Relaxed structures: PtAu

One point defect at a time was put into PtAu: Pt vacancy; Au-on-Pt antisite. The perfect cell has 48 atoms. Its lattice was held, and the atoms relaxed.

PtAu (P63/mmc), relaxed in r2SCAN:
{"group": "P6_3/mmc", "cell": {"a": 2.81, "c": 9.559}, "sites": [["Au", "2a", 0, 0, 0], ["Pt", "2d", "1/3", "2/3", 0.75]]}

PtAu (P63/mmc), relaxed in PBEsol:
{"group": "P6_3/mmc", "cell": {"a": 2.793, "c": 9.455}, "sites": [["Au", "2a", 0, 0, 0], ["Pt", "2d", "1/3", "2/3", 0.75]]}

A neutral Pt vacancy in PtAu (P63/mmc), 48-atom cell, relaxed in r2SCAN:
{"group": "P-62m", "cell": {"a": 9.734, "c": 9.559}, "sites": [["Au", "6i", 0, 0.1644, 0.2416], ["Au", "6i", 0, 0.6684, 0.2494], ["Au", "12l", 0.1663, 0.4995, 0.2506], ["Pt", "2c", "1/3", "2/3", 0], ["Pt", "3f", 0, 0.5005, 0], ["Pt", "3g", 0, 0.3327, 0.5], ["Pt", "3g", 0, 0.8349, 0.5], ["Pt", "6j", 0.1663, 0.3328, 0], ["Pt", "6k", 0.1667, 0.6675, 0.5]]}

A neutral Pt vacancy in PtAu (P63/mmc), 48-atom cell, relaxed in PBEsol:
{"group": "P-62m", "cell": {"a": 9.677, "c": 9.455}, "sites": [["Au", "6i", 0, 0.1644, 0.2425], ["Au", "6i", 0, 0.6682, 0.2494], ["Au", "12l", 0.1663, 0.4995, 0.2504], ["Pt", "2c", "1/3", "2/3", 0], ["Pt", "3f", 0, 0.5006, 0], ["Pt", "3g", 0, 0.3326, 0.5], ["Pt", "3g", 0, 0.8347, 0.5], ["Pt", "6j", 0.1661, 0.3325, 0], ["Pt", "6k", 0.1667, 0.6673, 0.5]]}

A neutral Au-on-Pt antisite in PtAu (P63/mmc), 48-atom cell, relaxed in r2SCAN:
{"group": "P-62m", "cell": {"a": 9.734, "c": 9.559}, "sites": [["Au", "1a", 0, 0, 0], ["Au", "6i", 0, 0.1675, 0.2508], ["Au", "6i", 0, 0.6674, 0.2495], ["Au", "12l", 0.1666, 0.5005, 0.2505], ["Pt", "2c", "1/3", "2/3", 0], ["Pt", "3f", 0, 0.5002, 0], ["Pt", "3g", 0, 0.3341, 0.5], ["Pt", "3g", 0, 0.8332, 0.5], ["Pt", "6j", 0.1681, 0.3366, 0], ["Pt", "6k", 0.1667, 0.6671, 0.5]]}

A neutral Au-on-Pt antisite in PtAu (P63/mmc), 48-atom cell, relaxed in PBEsol:
{"group": "P-62m", "cell": {"a": 9.677, "c": 9.455}, "sites": [["Au", "1a", 0, 0, 0], ["Au", "6i", 0, 0.1675, 0.2507], ["Au", "6i", 0, 0.6674, 0.2496], ["Au", "12l", 0.1666, 0.5005, 0.2505], ["Pt", "2c", "1/3", "2/3", 0], ["Pt", "3f", 0, 0.5002, 0], ["Pt", "3g", 0, 0.3339, 0.5], ["Pt", "3g", 0, 0.8332, 0.5], ["Pt", "6j", 0.168, 0.3364, 0], ["Pt", "6k", 0.1667, 0.667, 0.5]]}
